Relaxed structures: Mg2La8In

Films of Mg2La8In with (001) faces were cut to different thicknesses. Each has the bulk's composition, and bare surfaces. Indices refer to the conventional cell of the ordered crystal (C2/m). The in-plane lattice was held at the bulk's, and all atoms relaxed.

The (001) surface of Mg2La8In (C2/m), 7.6 Å film, relaxed in r2SCAN:
11
Lattice="5.6156 0 0 -2.8078 8.6539 0 0 0 19.7639" pbc="T T F"
La 2.808 3.947 6.695
Mg 2.808 0.194 7.274
La 0 2.055 8.031
La 0 5.511 8.705
La 2.808 7.29 9.027
In 2.808 3.997 9.882
La 2.808 0.704 10.736
La 0 2.482 11.059
La 0 5.939 11.733
Mg 2.808 7.799 12.49
La 2.808 4.046 13.069

The (001) surface of Mg2La8In (C2/m), 7.6 Å film, relaxed in PBEsol:
11
Lattice="5.5456 0 0 -2.7728 8.4031 0 0 0 19.7639" pbc="T T F"
La 2.773 3.935 6.744
Mg 2.773 0.178 7.266
La 0 2.021 8.069
La 0 5.354 8.699
La 2.773 7.088 9.061
In 2.773 3.881 9.882
La 2.773 0.674 10.703
La 0 2.408 11.065
La 0 5.741 11.695
Mg 2.773 7.584 12.497
La 2.773 3.827 13.02

The (001) surface of Mg2La8In (C2/m), 22.8 Å film, relaxed in r2SCAN:
33
Lattice="5.6156 0 0 -2.8078 8.6539 0 0 0 34.9378" pbc="T T F"
Mg 2.808 1.134 6.792
La 2.808 4.58 6.78
La 0 6.405 7.419
La 0 2.618 8.357
La 2.808 7.431 9.19
La 2.808 0.588 9.99
In 2.808 3.96 9.985
La 0 5.542 11.03
La 0 1.468 11.871
Mg 2.808 6.821 12.612
La 2.808 3.433 13.303
La 0 8.479 13.999
Mg 0 5.099 14.388
La 0 1.828 15.334
La 2.808 6.502 15.975
La 2.808 2.708 17.161
In 0 7.993 17.469
La 0 4.625 17.777
La 0 0.831 18.963
La 2.808 5.505 19.604
Mg 2.808 2.234 20.55
La 0 7.508 20.938
La 0 3.901 21.635
Mg 0 0.512 22.326
La 2.808 5.865 23.067
La 2.808 1.791 23.908
La 0 6.746 24.948
In 0 3.373 24.953
La 2.808 8.556 25.748
La 2.808 4.715 26.58
La 2.808 0.928 27.518
Mg 0 6.199 28.146
La 0 2.753 28.157

The (001) surface of Mg2La8In (C2/m), 22.8 Å film, relaxed in PBEsol:
33
Lattice="5.5456 0 0 -2.7728 8.4031 0 0 0 34.9378" pbc="T T F"
Mg 2.773 1.023 6.963
La 2.773 4.425 7.08
La 0 6.148 7.769
La 0 2.486 8.545
La 2.773 7.173 9.376
La 2.773 0.469 10.152
In 2.773 3.769 10.21
La 0 5.294 11.227
La 0 1.449 11.958
Mg 2.773 6.6 12.715
La 2.773 3.294 13.476
La 0 8.247 14.06
Mg 0 4.948 14.514
La 0 1.713 15.398
La 2.773 6.35 16.019
La 2.773 2.661 17.125
In 0 7.762 17.469
La 0 4.46 17.813
La 0 0.771 18.918
La 2.773 5.408 19.539
Mg 2.773 2.173 20.424
La 0 7.277 20.878
La 0 3.827 21.462
Mg 0 0.521 22.222
La 2.773 5.671 22.979
La 2.773 1.827 23.71
In 0 3.352 24.728
La 0 6.652 24.786
La 2.773 8.351 25.561
La 2.773 4.635 26.393
La 2.773 0.973 27.168
La 0 2.696 27.858
Mg 0 6.098 27.975
